Relaxed structures from a DFT study of Pd on W's site in WS2 (P63/mmc)

They can include metastable forms and reference structures, such as a clean host or a free molecule. Learned potentials proposed many of the starting structures, and made any amorphous part.

A periodic cell (PdS76W37, charge -1, atomic moments summing to 0.8 μB), relaxed in r2SCAN+rVV10:
114
Lattice="-11.0967 -8.2372 0 -12.6819 5.4914 0 -6.341 0 -12.4942" pbc="T T T"
S -11.15 0.907 -10.95
S -15.749 -7.363 -10.942
S -23.779 -4.576 -10.934
S -14.306 -4.566 -10.917
S -20.627 -4.55 -10.929
S -17.457 -4.505 -10.924
S -9.574 -1.85 -10.946
S -25.333 -1.846 -10.949
S -22.199 -1.814 -10.934
S -19.045 -1.798 -10.928
S -15.873 -1.793 -10.935
S -12.717 -1.828 -10.934
S -23.807 0.918 -10.931
S -20.629 0.934 -10.934
S -17.464 0.936 -10.935
S -14.285 0.919 -10.936
S -8.033 0.905 -10.92
S -15.827 3.633 -10.944
S -19.046 3.684 -10.915
Pd -17.437 -6.988 -9.376
W -14.184 -6.406 -9.371
W -25.355 -3.671 -9.371
W -12.712 -3.652 -9.37
W -22.204 -3.644 -9.37
W -19.056 -3.628 -9.367
W -15.893 -3.609 -9.368
W -23.782 -0.915 -9.37
W -20.625 -0.886 -9.37
W -17.456 -0.886 -9.369
W -14.29 -0.898 -9.37
W -11.137 -0.918 -9.37
W -8.037 -0.934 -9.372
W -22.224 1.831 -9.37
W -19.046 1.846 -9.371
W -15.864 1.826 -9.371
W -12.703 1.829 -9.37
W -9.621 1.864 -9.371
W -17.366 4.548 -9.372
S -15.753 -7.361 -7.806
S -20.629 -4.551 -7.81
S -14.305 -4.567 -7.823
S -11.125 -4.573 -7.81
S -17.456 -4.499 -7.808
S -25.333 -1.846 -7.792
S -22.199 -1.814 -7.805
S -19.045 -1.796 -7.81
S -15.872 -1.792 -7.803
S -12.716 -1.828 -7.806
S -9.572 -1.849 -7.796
S -20.629 0.935 -7.806
S -17.464 0.937 -7.806
S -14.285 0.92 -7.805
S -11.149 0.908 -7.791
S -8.029 0.909 -7.827
S -15.827 3.635 -7.799
S -19.046 3.686 -7.829
S -12.683 3.662 -7.807
S -17.436 -6.406 -4.69
S -14.264 -6.405 -4.684
S -11.096 -6.404 -4.681
S -22.193 -3.659 -4.684
S -19.022 -3.66 -4.69
S -15.851 -3.661 -4.689
S -12.681 -3.66 -4.683
S -9.513 -3.661 -4.682
S -20.609 -0.915 -4.684
S -17.437 -0.915 -4.687
S -14.265 -0.915 -4.683
S -11.097 -0.916 -4.682
S -7.927 -0.915 -4.686
S -4.754 -0.915 -4.686
S -19.023 1.831 -4.685
S -15.851 1.83 -4.684
S -12.681 1.832 -4.683
S -9.511 1.83 -4.686
S -14.266 4.578 -4.683
W -12.681 -7.321 -3.121
W -20.606 -4.575 -3.126
W -17.436 -4.575 -3.128
W -14.266 -4.574 -3.123
W -11.097 -4.575 -3.118
W -7.926 -4.575 -3.123
W -22.193 -1.829 -3.121
W -19.022 -1.83 -3.126
W -15.852 -1.831 -3.125
W -12.681 -1.831 -3.12
W -9.511 -1.83 -3.121
W -6.34 -1.83 -3.125
W -17.438 0.916 -3.125
W -14.266 0.915 -3.122
W -11.096 0.916 -3.122
W -7.924 0.916 -3.126
W -4.755 0.916 -3.126
W -15.852 3.662 -3.123
W -12.681 3.662 -3.122
S -14.267 -6.406 -1.562
S -11.095 -6.406 -1.557
S -22.19 -3.661 -1.562
S -19.021 -3.66 -1.565
S -15.852 -3.66 -1.563
S -12.681 -3.66 -1.557
S -9.511 -3.66 -1.558
S -6.341 -3.66 -1.563
S -20.606 -0.915 -1.562
S -17.437 -0.915 -1.564
S -14.268 -0.915 -1.561
S -11.095 -0.915 -1.559
S -7.924 -0.914 -1.563
S -4.755 -0.914 -1.563
S -15.852 1.831 -1.563
S -12.681 1.832 -1.561
S -9.508 1.831 -1.565
S -6.34 1.833 -1.566
S -14.267 4.577 -1.56

A periodic cell (PdS76W37, charge +1, atomic moments summing to 0.9 μB), relaxed in r2SCAN+rVV10:
114
Lattice="-11.0967 -8.2372 0 -12.6819 5.4914 0 -6.341 0 -12.4942" pbc="T T T"
S -15.678 -7.435 -11.03
S -9.551 -1.872 -10.954
S -8.021 0.859 -10.99
S -15.789 3.598 -10.959
S -23.745 -4.59 -10.932
S -20.58 -4.561 -10.895
S -14.319 -4.588 -10.885
S -25.309 -1.86 -10.939
S -12.697 -1.857 -10.926
S -22.179 -1.834 -10.924
S -19.019 -1.82 -10.901
S -15.857 -1.825 -10.899
S -23.797 0.904 -10.925
S -20.613 0.913 -10.934
S -17.436 0.906 -10.931
S -14.255 0.897 -10.93
S -11.118 0.891 -10.946
S -19.021 3.645 -10.948
S -17.446 -4.59 -10.796
Pd -17.369 -6.879 -9.537
W -14.204 -6.455 -9.38
W -25.334 -3.693 -9.374
W -22.181 -3.66 -9.353
W -12.7 -3.678 -9.354
W -23.762 -0.922 -9.363
W -20.613 -0.896 -9.358
W -14.255 -0.915 -9.357
W -11.106 -0.938 -9.371
W -7.985 -0.946 -9.405
W -22.203 1.818 -9.369
W -19.022 1.83 -9.378
W -15.84 1.809 -9.369
W -12.674 1.819 -9.368
W -9.572 1.834 -9.376
W -17.353 4.522 -9.411
W -19.026 -3.605 -9.287
W -15.899 -3.611 -9.287
W -17.437 -0.893 -9.343
S -15.782 -7.369 -7.862
S -7.922 0.933 -7.892
S -20.614 -4.586 -7.783
S -14.289 -4.615 -7.798
S -11.103 -4.585 -7.798
S -25.328 -1.864 -7.807
S -22.186 -1.827 -7.792
S -19.041 -1.76 -7.767
S -15.836 -1.767 -7.77
S -12.682 -1.848 -7.795
S -9.521 -1.844 -7.806
S -20.609 0.934 -7.803
S -17.442 0.94 -7.796
S -14.254 0.913 -7.799
S -11.106 0.888 -7.8
S -15.82 3.63 -7.806
S -12.667 3.645 -7.798
S -19.018 3.68 -7.85
S -17.448 -4.386 -7.672
S -17.436 -6.404 -4.684
S -14.266 -6.406 -4.682
S -11.096 -6.406 -4.679
S -22.191 -3.66 -4.682
S -19.022 -3.658 -4.682
S -15.849 -3.658 -4.681
S -12.682 -3.66 -4.68
S -9.513 -3.66 -4.682
S -20.609 -0.914 -4.681
S -17.436 -0.915 -4.681
S -14.266 -0.916 -4.68
S -11.096 -0.916 -4.682
S -7.927 -0.914 -4.685
S -4.755 -0.914 -4.685
S -19.024 1.832 -4.683
S -15.852 1.83 -4.682
S -12.681 1.83 -4.683
S -9.509 1.829 -4.684
S -14.267 4.578 -4.682
W -12.681 -7.322 -3.12
W -20.606 -4.576 -3.123
W -17.436 -4.574 -3.123
W -14.266 -4.574 -3.119
W -11.096 -4.575 -3.119
W -7.928 -4.574 -3.121
W -22.193 -1.83 -3.12
W -19.022 -1.829 -3.121
W -15.851 -1.829 -3.119
W -12.681 -1.83 -3.119
W -9.511 -1.83 -3.121
W -6.341 -1.829 -3.123
W -17.438 0.916 -3.121
W -14.266 0.916 -3.121
W -11.095 0.915 -3.122
W -7.924 0.916 -3.123
W -4.755 0.916 -3.123
W -15.852 3.661 -3.123
W -12.681 3.66 -3.123
S -14.268 -6.406 -1.561
S -11.095 -6.406 -1.557
S -22.192 -3.664 -1.563
S -19.022 -3.66 -1.562
S -15.851 -3.66 -1.558
S -12.68 -3.66 -1.557
S -9.512 -3.659 -1.558
S -6.343 -3.659 -1.561
S -20.606 -0.913 -1.561
S -17.438 -0.913 -1.56
S -14.266 -0.914 -1.558
S -11.095 -0.915 -1.559
S -7.925 -0.914 -1.561
S -4.756 -0.915 -1.563
S -15.853 1.831 -1.562
S -12.681 1.831 -1.562
S -9.509 1.83 -1.563
S -6.34 1.832 -1.562
S -14.267 4.574 -1.562

A periodic cell (PdS76W37, charge -2), relaxed in r2SCAN+rVV10:
114
Lattice="-11.0967 -8.2372 0 -12.6819 5.4914 0 -6.341 0 -12.4942" pbc="T T T"
S -25.297 -1.857 -10.957
S -11.148 0.887 -10.956
S -15.721 -7.346 -10.94
S -23.741 -4.586 -10.931
S -20.565 -4.567 -10.908
S -14.281 -4.567 -10.908
S -17.421 -4.477 -10.918
S -9.568 -1.878 -10.948
S -22.166 -1.836 -10.929
S -19.013 -1.803 -10.919
S -15.852 -1.801 -10.927
S -12.702 -1.845 -10.932
S -23.785 0.896 -10.929
S -20.606 0.921 -10.934
S -17.436 0.932 -10.936
S -14.264 0.911 -10.934
S -8.059 0.865 -10.942
S -15.794 3.628 -10.947
S -19.019 3.671 -10.927
Pd -17.446 -7.034 -9.405
W -14.146 -6.416 -9.374
W -25.321 -3.673 -9.372
W -22.163 -3.662 -9.364
W -12.687 -3.668 -9.364
W -15.845 -3.605 -9.352
W -8.02 -0.97 -9.385
W -23.755 -0.937 -9.367
W -20.598 -0.895 -9.366
W -17.43 -0.881 -9.364
W -14.272 -0.905 -9.366
W -11.129 -0.933 -9.371
W -22.207 1.813 -9.37
W -19.02 1.843 -9.375
W -15.839 1.826 -9.371
W -12.684 1.817 -9.369
W -9.614 1.816 -9.373
W -17.343 4.538 -9.386
W -19.002 -3.617 -9.348
S -15.758 -7.329 -7.856
S -20.577 -4.577 -7.812
S -14.271 -4.577 -7.816
S -11.097 -4.594 -7.805
S -17.42 -4.441 -7.761
S -25.305 -1.859 -7.784
S -9.554 -1.867 -7.8
S -22.167 -1.833 -7.802
S -19.018 -1.786 -7.801
S -15.847 -1.786 -7.794
S -12.697 -1.841 -7.802
S -20.601 0.93 -7.808
S -17.439 0.944 -7.805
S -14.265 0.916 -7.803
S -11.142 0.886 -7.786
S -8.027 0.885 -7.849
S -15.806 3.638 -7.805
S -19.018 3.683 -7.839
S -12.652 3.65 -7.806
S -17.437 -6.405 -4.691
S -14.264 -6.405 -4.683
S -11.096 -6.403 -4.675
S -22.193 -3.658 -4.681
S -19.022 -3.659 -4.691
S -15.849 -3.661 -4.689
S -12.679 -3.66 -4.678
S -9.514 -3.661 -4.676
S -20.611 -0.914 -4.68
S -17.437 -0.915 -4.687
S -14.263 -0.916 -4.68
S -11.096 -0.918 -4.677
S -7.929 -0.917 -4.684
S -4.754 -0.914 -4.687
S -19.026 1.832 -4.683
S -15.851 1.83 -4.683
S -12.681 1.832 -4.68
S -9.513 1.829 -4.686
S -14.265 4.578 -4.68
W -12.682 -7.321 -3.116
W -20.606 -4.574 -3.125
W -17.436 -4.573 -3.13
W -14.266 -4.574 -3.12
W -11.096 -4.574 -3.111
W -7.926 -4.575 -3.119
W -22.193 -1.829 -3.115
W -19.022 -1.83 -3.124
W -15.852 -1.831 -3.124
W -12.681 -1.832 -3.115
W -9.51 -1.831 -3.116
W -6.34 -1.829 -3.123
W -17.438 0.916 -3.123
W -14.266 0.916 -3.119
W -11.096 0.916 -3.119
W -7.925 0.916 -3.126
W -4.756 0.917 -3.125
W -15.852 3.662 -3.122
W -12.681 3.663 -3.119
S -14.271 -6.406 -1.559
S -22.189 -3.662 -1.557
S -19.02 -3.661 -1.565
S -15.854 -3.66 -1.561
S -12.682 -3.661 -1.55
S -9.51 -3.66 -1.55
S -6.34 -3.659 -1.56
S -20.604 -0.916 -1.557
S -17.437 -0.915 -1.563
S -14.27 -0.916 -1.558
S -11.095 -0.915 -1.554
S -7.923 -0.912 -1.561
S -4.756 -0.913 -1.562
S -15.853 1.83 -1.561
S -12.681 1.832 -1.557
S -9.507 1.832 -1.563
S -6.34 1.834 -1.566
S -14.268 4.575 -1.557
S -11.097 -6.407 -1.55

A periodic cell (PdS76W37), relaxed in r2SCAN+rVV10:
114
Lattice="-11.0967 -8.2372 0 -12.6819 5.4914 0 -6.341 0 -12.4942" pbc="T T T"
S -15.719 -7.446 -10.991
S -9.567 -1.908 -10.952
S -8.025 0.822 -10.959
S -15.813 3.567 -10.956
S -23.768 -4.62 -10.935
S -20.615 -4.593 -10.921
S -17.455 -4.595 -10.85
S -14.309 -4.623 -10.907
S -25.338 -1.892 -10.939
S -22.2 -1.859 -10.933
S -12.707 -1.88 -10.933
S -19.038 -1.846 -10.92
S -15.862 -1.843 -10.923
S -23.808 0.872 -10.93
S -20.622 0.881 -10.936
S -17.449 0.876 -10.937
S -14.264 0.868 -10.936
S -11.125 0.862 -10.946
S -19.033 3.62 -10.93
Pd -17.406 -7.017 -9.435
W -14.207 -6.453 -9.374
W -25.356 -3.725 -9.374
W -22.196 -3.689 -9.366
W -12.71 -3.702 -9.365
W -23.785 -0.958 -9.368
W -11.121 -0.971 -9.373
W -8.02 -0.99 -9.389
W -20.624 -0.932 -9.367
W -17.449 -0.931 -9.361
W -14.273 -0.946 -9.366
W -22.217 1.782 -9.373
W -19.033 1.79 -9.378
W -15.853 1.772 -9.373
W -12.687 1.785 -9.371
W -9.592 1.825 -9.375
W -17.354 4.489 -9.39
W -19.043 -3.665 -9.338
W -15.901 -3.654 -9.338
S -7.985 0.853 -7.851
S -15.763 -7.423 -7.815
S -20.63 -4.605 -7.8
S -14.296 -4.633 -7.812
S -11.119 -4.618 -7.807
S -17.456 -4.509 -7.775
S -25.344 -1.895 -7.806
S -22.202 -1.856 -7.802
S -12.699 -1.875 -7.803
S -9.553 -1.896 -7.804
S -19.047 -1.82 -7.794
S -15.854 -1.819 -7.791
S -20.618 0.89 -7.81
S -17.452 0.891 -7.806
S -14.263 0.875 -7.805
S -11.12 0.86 -7.801
S -19.032 3.633 -7.844
S -15.826 3.58 -7.802
S -12.679 3.615 -7.806
S -17.434 -6.405 -4.682
S -14.263 -6.406 -4.676
S -11.096 -6.405 -4.672
S -22.193 -3.659 -4.676
S -19.022 -3.659 -4.681
S -15.849 -3.659 -4.679
S -12.681 -3.66 -4.675
S -9.513 -3.661 -4.674
S -20.61 -0.914 -4.675
S -17.436 -0.915 -4.678
S -14.265 -0.915 -4.676
S -11.096 -0.915 -4.676
S -7.927 -0.915 -4.679
S -4.753 -0.915 -4.679
S -19.024 1.831 -4.677
S -15.851 1.83 -4.676
S -12.681 1.832 -4.676
S -9.51 1.83 -4.679
S -14.266 4.578 -4.675
W -12.68 -7.32 -3.113
W -20.605 -4.575 -3.12
W -17.435 -4.573 -3.121
W -14.265 -4.573 -3.115
W -11.096 -4.574 -3.112
W -7.925 -4.574 -3.116
W -22.192 -1.829 -3.113
W -19.021 -1.829 -3.119
W -15.85 -1.829 -3.117
W -12.68 -1.83 -3.114
W -9.51 -1.829 -3.116
W -6.34 -1.829 -3.118
W -17.437 0.916 -3.118
W -14.265 0.916 -3.116
W -11.095 0.916 -3.117
W -7.923 0.917 -3.12
W -4.754 0.917 -3.119
W -15.851 3.662 -3.117
W -12.68 3.662 -3.116
S -14.268 -6.405 -1.556
S -11.095 -6.405 -1.55
S -22.19 -3.664 -1.557
S -19.021 -3.661 -1.56
S -15.853 -3.66 -1.557
S -12.681 -3.659 -1.552
S -9.511 -3.659 -1.553
S -6.341 -3.66 -1.557
S -20.604 -0.915 -1.556
S -17.437 -0.915 -1.557
S -14.267 -0.915 -1.555
S -11.094 -0.914 -1.555
S -7.924 -0.913 -1.558
S -4.756 -0.914 -1.558
S -15.853 1.83 -1.557
S -12.68 1.831 -1.556
S -9.507 1.831 -1.56
S -6.339 1.833 -1.56
S -14.267 4.575 -1.555

A periodic cell (PdS76W37), relaxed in r2SCAN+rVV10:
114
Lattice="-11.0967 -8.2372 0 -12.6819 5.4914 0 -6.341 0 -12.4942" pbc="T T T"
S -15.719 -7.418 -11.018
S -17.447 -4.404 -11.016
S -25.3 -1.866 -10.956
S -15.845 -1.757 -10.958
S -23.764 -4.6 -10.924
S -20.609 -4.619 -10.887
S -14.268 -4.577 -10.947
S -22.183 -1.851 -10.92
S -19.037 -1.797 -10.935
S -12.684 -1.834 -10.927
S -9.527 -1.84 -10.894
S -23.781 0.905 -10.931
S -20.624 0.914 -10.918
S -17.461 0.934 -10.925
S -14.269 0.916 -10.928
S -11.099 0.898 -10.889
S -15.836 3.633 -10.943
S -19.063 3.663 -10.892
S -7.878 0.93 -10.741
Pd -16.971 -6.133 -9.536
W -14.206 -6.472 -9.414
W -25.349 -3.677 -9.372
W -12.692 -3.672 -9.379
W -19.078 -3.607 -9.371
W -15.873 -3.572 -9.412
W -23.773 -0.928 -9.369
W -20.618 -0.913 -9.358
W -17.439 -0.898 -9.371
W -14.272 -0.913 -9.366
W -22.217 1.808 -9.353
W -15.858 1.822 -9.364
W -12.701 1.818 -9.353
W -17.428 4.486 -9.374
W -22.195 -3.681 -9.348
W -11.126 -0.94 -9.338
W -7.975 -0.946 -9.278
W -19.047 1.827 -9.348
W -9.541 1.788 -9.275
S -15.839 -7.358 -7.889
S -14.3 -4.598 -7.861
S -17.452 -4.542 -7.884
S -20.606 -4.572 -7.777
S -11.125 -4.596 -7.804
S -25.348 -1.85 -7.81
S -12.712 -1.862 -7.796
S -9.572 -1.89 -7.762
S -22.196 -1.839 -7.797
S -19.022 -1.806 -7.799
S -15.858 -1.805 -7.804
S -20.627 0.904 -7.786
S -17.447 0.919 -7.798
S -14.284 0.908 -7.795
S -11.169 0.885 -7.764
S -19.017 3.647 -7.778
S -15.838 3.647 -7.799
S -12.688 3.647 -7.793
S -8.074 0.817 -7.681
S -17.437 -6.409 -4.673
S -14.267 -6.409 -4.67
S -11.096 -6.406 -4.667
S -22.195 -3.661 -4.669
S -19.021 -3.662 -4.674
S -15.852 -3.663 -4.674
S -12.681 -3.662 -4.672
S -9.511 -3.661 -4.669
S -20.609 -0.915 -4.67
S -17.437 -0.915 -4.672
S -14.266 -0.914 -4.672
S -11.095 -0.914 -4.672
S -7.925 -0.916 -4.671
S -4.755 -0.914 -4.668
S -19.022 1.833 -4.67
S -15.852 1.833 -4.668
S -12.684 1.833 -4.669
S -9.514 1.83 -4.673
S -14.268 4.577 -4.667
W -12.681 -7.321 -3.107
W -20.608 -4.577 -3.112
W -17.436 -4.577 -3.112
W -14.267 -4.577 -3.112
W -11.096 -4.575 -3.108
W -7.924 -4.576 -3.11
W -22.192 -1.83 -3.107
W -19.021 -1.831 -3.113
W -15.851 -1.831 -3.113
W -12.682 -1.83 -3.112
W -9.51 -1.829 -3.111
W -6.34 -1.829 -3.108
W -17.436 0.917 -3.111
W -14.267 0.916 -3.109
W -11.097 0.917 -3.11
W -7.927 0.916 -3.114
W -4.755 0.916 -3.109
W -15.852 3.663 -3.106
W -12.683 3.662 -3.108
S -19.022 -3.662 -1.553
S -15.852 -3.663 -1.552
S -12.685 -3.66 -1.552
S -20.604 -0.916 -1.551
S -17.436 -0.917 -1.553
S -14.268 -0.917 -1.551
S -11.097 -0.915 -1.551
S -7.926 -0.913 -1.551
S -9.512 1.83 -1.551
S -6.342 1.83 -1.55
S -14.266 -6.407 -1.547
S -11.096 -6.406 -1.545
S -22.193 -3.664 -1.55
S -9.509 -3.659 -1.55
S -6.34 -3.661 -1.549
S -4.755 -0.913 -1.546
S -15.853 1.831 -1.548
S -12.683 1.831 -1.548
S -14.267 4.579 -1.544

A periodic cell (PdS36W17), relaxed in r2SCAN+rVV10:
54
Lattice="9.5115 0 0 4.7557 8.2372 0 0 0 12.4942" pbc="T T T"
S 7.959 6.429 1.489
S 1.657 0.835 1.563
S 4.779 0.912 1.557
S 7.92 0.906 1.597
S 3.158 3.655 1.578
S 6.347 3.652 1.571
S 9.483 3.78 1.559
S 4.75 6.406 1.567
S 11.102 6.432 1.552
W 3.21 1.778 3.121
W 6.328 1.817 3.128
Pd 9.981 2.106 3.114
W 4.753 4.569 3.123
W 11.072 4.641 3.121
W 7.851 4.692 3.123
W 6.395 7.195 3.121
W 9.505 7.321 3.123
W 12.67 7.306 3.126
S 1.65 0.837 4.675
S 4.774 0.91 4.691
S 7.906 0.897 4.667
S 3.157 3.653 4.665
S 6.347 3.655 4.678
S 9.481 3.775 4.679
S 4.752 6.405 4.679
S 11.099 6.428 4.693
S 7.957 6.43 4.755
S 3.174 1.831 7.811
S 6.345 1.831 7.81
S 9.515 1.832 7.811
S 4.757 4.577 7.813
S 7.928 4.577 7.813
S 11.1 4.578 7.811
S 6.343 7.324 7.814
S 9.516 7.326 7.813
S 12.685 7.326 7.81
W 1.594 0.923 9.371
W 4.766 0.924 9.37
W 7.935 0.922 9.37
W 3.178 3.667 9.37
W 6.349 3.666 9.371
W 9.521 3.667 9.37
W 4.763 6.414 9.37
W 7.935 6.414 9.37
W 11.108 6.414 9.37
S 3.174 1.831 10.93
S 6.346 1.83 10.93
S 9.514 1.832 10.929
S 4.757 4.577 10.928
S 7.929 4.577 10.926
S 11.099 4.578 10.928
S 6.343 7.323 10.927
S 9.517 7.324 10.927
S 12.685 7.325 10.93

A periodic cell (PdS76W37), relaxed in r2SCAN+rVV10:
114
Lattice="-11.0967 -8.2372 0 -12.6819 5.4914 0 -6.341 0 -12.4942" pbc="T T T"
S -15.844 -1.774 -10.95
S -15.767 -7.382 -10.944
S -23.77 -4.588 -10.936
S -20.605 -4.589 -10.923
S -14.278 -4.58 -10.916
S -17.442 -4.459 -10.947
S -25.316 -1.851 -10.948
S -9.54 -1.854 -10.935
S -22.185 -1.839 -10.932
S -19.025 -1.795 -10.938
S -12.691 -1.84 -10.936
S -23.788 0.908 -10.935
S -20.622 0.916 -10.935
S -17.448 0.931 -10.932
S -14.27 0.918 -10.936
S -11.124 0.901 -10.93
S -7.964 0.885 -10.898
S -15.831 3.647 -10.943
S -19.038 3.66 -10.926
W -14.196 -6.468 -9.374
Pd -16.947 -6.116 -9.382
W -25.344 -3.669 -9.371
W -22.19 -3.673 -9.37
W -12.686 -3.665 -9.371
W -19.073 -3.605 -9.37
W -15.868 -3.56 -9.373
W -23.766 -0.92 -9.371
W -20.611 -0.907 -9.37
W -17.432 -0.892 -9.371
W -14.263 -0.905 -9.37
W -11.117 -0.93 -9.368
W -7.968 -0.934 -9.364
W -22.211 1.818 -9.37
W -19.042 1.836 -9.37
W -15.85 1.832 -9.37
W -12.694 1.824 -9.37
W -9.531 1.796 -9.364
W -17.426 4.495 -9.372
S -15.775 -7.378 -7.81
S -20.605 -4.585 -7.813
S -14.28 -4.583 -7.83
S -11.107 -4.584 -7.807
S -17.443 -4.468 -7.805
S -9.543 -1.858 -7.801
S -25.319 -1.85 -7.796
S -22.186 -1.838 -7.809
S -19.024 -1.796 -7.803
S -15.844 -1.777 -7.792
S -12.692 -1.841 -7.804
S -20.622 0.915 -7.805
S -17.447 0.931 -7.808
S -14.271 0.918 -7.804
S -11.128 0.9 -7.805
S -7.978 0.876 -7.821
S -15.831 3.648 -7.8
S -19.034 3.658 -7.812
S -12.674 3.65 -7.805
S -17.437 -6.407 -4.688
S -14.265 -6.407 -4.684
S -11.096 -6.407 -4.681
S -22.194 -3.66 -4.683
S -19.022 -3.661 -4.686
S -15.851 -3.661 -4.685
S -12.681 -3.662 -4.684
S -9.511 -3.661 -4.684
S -20.609 -0.915 -4.684
S -17.437 -0.915 -4.684
S -14.267 -0.914 -4.684
S -11.096 -0.915 -4.686
S -7.926 -0.914 -4.687
S -4.755 -0.915 -4.683
S -19.023 1.832 -4.684
S -15.852 1.832 -4.683
S -12.682 1.832 -4.684
S -9.512 1.83 -4.688
S -14.268 4.577 -4.682
W -12.682 -7.322 -3.12
W -20.608 -4.577 -3.125
W -17.437 -4.577 -3.125
W -14.266 -4.577 -3.123
W -11.096 -4.576 -3.122
W -7.926 -4.576 -3.123
W -22.193 -1.83 -3.122
W -19.022 -1.83 -3.124
W -15.852 -1.831 -3.124
W -12.682 -1.83 -3.124
W -9.51 -1.83 -3.125
W -6.341 -1.829 -3.123
W -17.438 0.916 -3.124
W -14.267 0.916 -3.123
W -11.096 0.916 -3.124
W -7.926 0.916 -3.127
W -4.755 0.916 -3.124
W -15.852 3.662 -3.121
W -12.683 3.662 -3.123
S -14.267 -6.407 -1.56
S -11.096 -6.406 -1.559
S -22.192 -3.662 -1.562
S -19.023 -3.662 -1.565
S -15.852 -3.662 -1.564
S -12.682 -3.66 -1.563
S -9.51 -3.659 -1.563
S -6.341 -3.66 -1.563
S -20.606 -0.915 -1.562
S -17.437 -0.915 -1.564
S -14.267 -0.916 -1.563
S -11.096 -0.914 -1.564
S -7.926 -0.913 -1.564
S -4.755 -0.913 -1.561
S -15.852 1.831 -1.562
S -12.682 1.831 -1.562
S -9.511 1.831 -1.564
S -6.341 1.831 -1.565
S -14.267 4.577 -1.558

A periodic cell (PdS76W37, charge -1, atomic moments summing to 0.8 μB), relaxed in r2SCAN+rVV10:
114
Lattice="-11.0967 -8.2372 0 -12.6819 5.4914 0 -6.341 0 -12.4942" pbc="T T T"
S -15.737 -7.364 -10.976
S -9.587 -1.864 -10.956
S -11.158 0.907 -10.954
S -8.077 0.87 -10.971
S -15.82 3.632 -10.957
S -23.772 -4.57 -10.934
S -14.304 -4.554 -10.907
S -20.603 -4.548 -10.91
S -17.445 -4.541 -10.855
S -25.331 -1.84 -10.95
S -22.196 -1.82 -10.928
S -19.037 -1.808 -10.913
S -15.875 -1.802 -10.92
S -12.722 -1.832 -10.933
S -23.81 0.911 -10.93
S -20.628 0.929 -10.938
S -17.46 0.93 -10.937
S -14.284 0.92 -10.937
S -19.042 3.677 -10.935
Pd -17.457 -6.992 -9.45
W -14.187 -6.393 -9.376
W -25.357 -3.668 -9.375
W -12.708 -3.653 -9.364
W -22.197 -3.646 -9.363
W -23.787 -0.916 -9.368
W -20.625 -0.886 -9.367
W -17.455 -0.88 -9.359
W -14.291 -0.894 -9.366
W -11.142 -0.922 -9.375
W -8.041 -0.944 -9.397
W -22.226 1.827 -9.375
W -19.045 1.848 -9.381
W -15.866 1.832 -9.375
W -12.706 1.833 -9.372
W -9.623 1.849 -9.378
W -17.365 4.553 -9.397
W -19.034 -3.62 -9.327
W -15.877 -3.604 -9.33
S -15.8 -7.327 -7.86
S -8.02 0.905 -7.863
S -20.625 -4.565 -7.801
S -14.286 -4.57 -7.805
S -11.116 -4.577 -7.807
S -25.341 -1.845 -7.794
S -22.199 -1.815 -7.803
S -19.048 -1.773 -7.793
S -15.864 -1.769 -7.787
S -12.712 -1.825 -7.803
S -9.568 -1.848 -7.807
S -20.625 0.943 -7.811
S -14.285 0.93 -7.807
S -11.151 0.905 -7.797
S -17.463 0.951 -7.808
S -15.837 3.646 -7.807
S -19.043 3.696 -7.85
S -12.687 3.664 -7.807
S -17.446 -4.435 -7.74
S -17.436 -6.405 -4.677
S -14.264 -6.405 -4.67
S -11.096 -6.405 -4.665
S -22.193 -3.658 -4.67
S -19.022 -3.659 -4.677
S -15.849 -3.66 -4.675
S -12.68 -3.66 -4.667
S -9.514 -3.661 -4.667
S -20.61 -0.914 -4.669
S -17.436 -0.916 -4.674
S -14.263 -0.916 -4.67
S -11.096 -0.917 -4.667
S -7.928 -0.916 -4.673
S -4.755 -0.914 -4.674
S -19.024 1.831 -4.672
S -15.851 1.83 -4.672
S -12.681 1.831 -4.67
S -9.511 1.829 -4.673
S -14.266 4.578 -4.669
W -12.681 -7.32 -3.106
W -20.605 -4.575 -3.113
W -17.435 -4.573 -3.117
W -14.265 -4.573 -3.108
W -11.096 -4.574 -3.103
W -7.926 -4.574 -3.109
W -22.192 -1.829 -3.106
W -19.022 -1.829 -3.113
W -15.85 -1.83 -3.112
W -12.68 -1.831 -3.106
W -9.51 -1.83 -3.107
W -6.34 -1.829 -3.113
W -17.437 0.916 -3.113
W -14.265 0.916 -3.11
W -11.095 0.916 -3.109
W -7.924 0.916 -3.114
W -4.755 0.917 -3.113
W -15.852 3.662 -3.111
W -12.68 3.662 -3.109
S -19.02 -3.661 -1.554
S -6.34 -3.66 -1.55
S -17.436 -0.915 -1.552
S -7.923 -0.913 -1.55
S -4.756 -0.914 -1.552
S -15.853 1.83 -1.551
S -9.508 1.831 -1.552
S -6.34 1.833 -1.554
S -14.27 -6.405 -1.549
S -11.096 -6.406 -1.542
S -22.19 -3.663 -1.549
S -15.853 -3.66 -1.55
S -12.681 -3.661 -1.542
S -9.51 -3.66 -1.543
S -20.605 -0.914 -1.549
S -14.268 -0.915 -1.548
S -11.094 -0.914 -1.545
S -12.681 1.831 -1.549
S -14.268 4.574 -1.548
